Monoclinic V3Te4Se2 from first principles

V3Te4Se2 was modelled from VTe2 (C2/m) by replacing 33.3% of the Te by Se in an ordered pattern.

How was it computed?
The geometry is from r2SCAN+D3(BJ) (VASP, 500 eV cutoff) under symmetry constraints. Values from rev-vdW-DF2 (VASP) follow a separate relaxation.

Computing times, on virtual CPUs of a shared Intel Xeon server
Method | k-points | One run
r2SCAN+D3(BJ) (VASP) | 10×10×4 | 3.5 min on 8 CPUs
rev-vdW-DF2 (VASP) | 10×10×4 | 2.7 min on 8 CPUs
rMS-RPBEl (VASP) | 10×10×4 | 6.8 min on 4 CPUs
One run is the wall time to compute the 9-atom cell from scratch, at fixed geometry with those k-points, plus any analysis of its bands, orbitals and charges, which differs between methods.

The density of states is a broadened average over interpolated bands, and can be 20% or more from the value at the Fermi level itself.

Where are the atoms?
The crystal is monoclinic (Cm). Its primitive cell in POSCAR format:
V3Te4Se2
1.0
0 -3.4789 0
-6.9838 1.7394 0.2747
3.278 0 -8.5938
V Te Se
3 4 2
Direct
0.0026 0.0052 0.9961
0.6415 0.283 0.301
0.3589 0.7177 0.7026
0.9958 0.9916 0.6956
0.9959 0.9919 0.2889
0.698 0.3961 0.6237
0.659 0.318 0.0345
0.2815 0.563 0.3958
0.3668 0.7337 0.9619

What does the calculation predict?
Method | Formation energy (eV/atom) | Volume per atom (Å³) | Density of states within 0.4 eV of E_F (states/eV per atom)
r2SCAN+D3(BJ) | −0.502 | 22.85 | 0.58
rev-vdW-DF2 | −0.451 | 22.77 | 0.64

It has no band gap in r2SCAN+D3(BJ), and the states at the Fermi level are mainly V d.

What is known of its stability?
Its r2SCAN+D3(BJ) energy of mixing from VTe2 and VSe2 in the C2/m structure is +8 meV/atom.